Relaxed structures: GeSi3O8

Biaxial strain was applied to GeSi3O8 in the (001) plane. Positive strain is tensile. Indices refer to the conventional cell of the ordered crystal (Pmmm). On the tetragonal axes of the simpler crystal in which Si and Ge aren't told apart, (001) is of the type {110}. The atoms and the rest of the lattice relaxed, so that the only stress is the imposed one.

GeSi3O8 (Pmmm), +0.8% biaxial strain in the (001) plane, relaxed in PBEsol (VASP):
{"group": "Pmmm", "cell": {"a": 2.756, "b": 6.019, "c": 6.052}, "sites": [["Ge", "1f", 0.5, 0.5, 0], ["O", "2o", 0.5, 0.1861, 0], ["O", "2p", 0.5, 0.3065, 0.5], ["O", "2q", 0, 0, 0.3076], ["O", "2r", 0, 0.5, 0.2041], ["Si", "1a", 0, 0, 0], ["Si", "1d", 0.5, 0, 0.5], ["Si", "1g", 0, 0.5, 0.5]]}

GeSi3O8 (Pmmm), +1.6% biaxial strain in the (001) plane, relaxed in PBEsol (VASP):
{"group": "Pmmm", "cell": {"a": 2.778, "b": 6.005, "c": 6.1}, "sites": [["Ge", "1f", 0.5, 0.5, 0], ["O", "2o", 0.5, 0.1859, 0], ["O", "2p", 0.5, 0.3067, 0.5], ["O", "2q", 0, 0, 0.308], ["O", "2r", 0, 0.5, 0.2037], ["Si", "1a", 0, 0, 0], ["Si", "1d", 0.5, 0, 0.5], ["Si", "1g", 0, 0.5, 0.5]]}

GeSi3O8 (Pmmm), +2.4% biaxial strain in the (001) plane, relaxed in PBEsol (VASP):
{"group": "Pmmm", "cell": {"a": 2.799, "b": 5.992, "c": 6.148}, "sites": [["Ge", "1f", 0.5, 0.5, 0], ["O", "2o", 0.5, 0.1857, 0], ["O", "2p", 0.5, 0.3068, 0.5], ["O", "2q", 0, 0, 0.3084], ["O", "2r", 0, 0.5, 0.2034], ["Si", "1a", 0, 0, 0], ["Si", "1d", 0.5, 0, 0.5], ["Si", "1g", 0, 0.5, 0.5]]}

GeSi3O8 (Pmmm), +2.4% biaxial strain in the (001) plane, other dimensions held, relaxed in PBEsol (VASP):
{"group": "Pmmm", "cell": {"a": 2.799, "b": 6.033, "c": 6.148}, "sites": [["Ge", "1f", 0.5, 0.5, 0], ["O", "2o", 0.5, 0.1854, 0], ["O", "2p", 0.5, 0.3072, 0.5], ["O", "2q", 0, 0, 0.3087], ["O", "2r", 0, 0.5, 0.2031], ["Si", "1a", 0, 0, 0], ["Si", "1d", 0.5, 0, 0.5], ["Si", "1g", 0, 0.5, 0.5]]}
